Relaxed structures from a DFT study of interstitial Ta in HfO2 (P21/c)

They can include metastable forms and reference structures, such as a clean host or a free molecule. Learned potentials proposed many of the starting structures, and made any amorphous part.

A periodic cell (Hf24O48Ta, atomic moments summing to 0.8 μB), relaxed in r2SCAN:
73
Lattice="5.9776 -5.1817 -5.2301 5.9776 5.1817 -5.2301 3.3847 0 10.4407" pbc="T T T"
O 8.457 0.893 -7.077
Hf 10.152 -0.222 -6.763
Hf 7.293 -2.809 -6.305
Hf 7.34 2.411 -6.334
O 8.97 -1.681 -6.024
O 10.814 1.206 -5.35
O 11.309 -1.259 -5.141
O 6.2 -1.226 -5.085
O 6.231 3.929 -5.125
O 8.047 1.749 -4.469
O 7.951 -3.389 -4.363
Hf 9.748 2.814 -4.157
Hf 9.715 -2.352 -4.103
Hf 12.003 0.18 -3.739
Hf 6.889 0.265 -3.735
O 8.625 -0.763 -3.455
O 5.295 1.368 -2.756
O 10.499 1.357 -2.781
O 5.289 -3.764 -2.742
O 11.007 -1.376 -2.553
O 5.721 3.88 -2.538
O 6.051 -1.173 -2.275
O 7.782 1.086 -1.911
O 7.517 -4.461 -1.781
O 2.517 0.902 -1.786
O 12.745 0.852 -1.831
Hf 9.504 -0.182 -1.627
Hf 14.45 -0.23 -1.546
Hf 4.32 -0.137 -1.458
Hf 6.425 -2.927 -1.09
Hf 6.315 2.386 -1.077
O 8.291 -1.974 -0.97
O 3.089 -1.704 -0.806
O 8.105 3.449 -0.757
Ta 7.18 -0.223 -0.416
O 10.078 1.286 -0.152
O 4.619 1.331 0.037
O 10.515 -1.28 0.106
O 5.387 -1.33 0.19
O 7.162 1.587 0.723
O 7.205 -3.501 0.79
O 12.327 1.724 0.771
Hf 8.922 -2.417 1.064
Hf 8.907 2.795 1.05
Hf 0.885 0.205 1.521
Hf 11.108 0.225 1.488
O 7.622 -0.872 1.675
Hf 5.774 0.238 1.725
O 2.609 -0.854 1.81
O 12.798 -0.869 1.782
O 7.737 4.264 1.802
O 9.514 1.324 2.447
O 9.566 -3.849 2.497
O 4.287 1.395 2.641
O 9.982 -1.32 2.703
O 10.061 3.847 2.716
O 4.848 -1.331 2.798
O 6.733 0.892 3.436
Hf 8.474 -0.172 3.673
Hf 3.286 -0.242 3.777
Hf 5.607 -2.811 4.111
Hf 5.541 2.389 4.187
O 7.309 -1.705 4.364
O 7.291 3.462 4.415
O 9.098 -3.932 5.081
O 9.131 1.271 5.061
O 4.013 1.212 5.187
O 4.498 -1.277 5.375
O 6.335 1.709 6.038
Hf 8.019 -2.38 6.259
Hf 8.028 2.833 6.287
Hf 5.192 0.201 6.791
O 6.97 -0.865 7.063
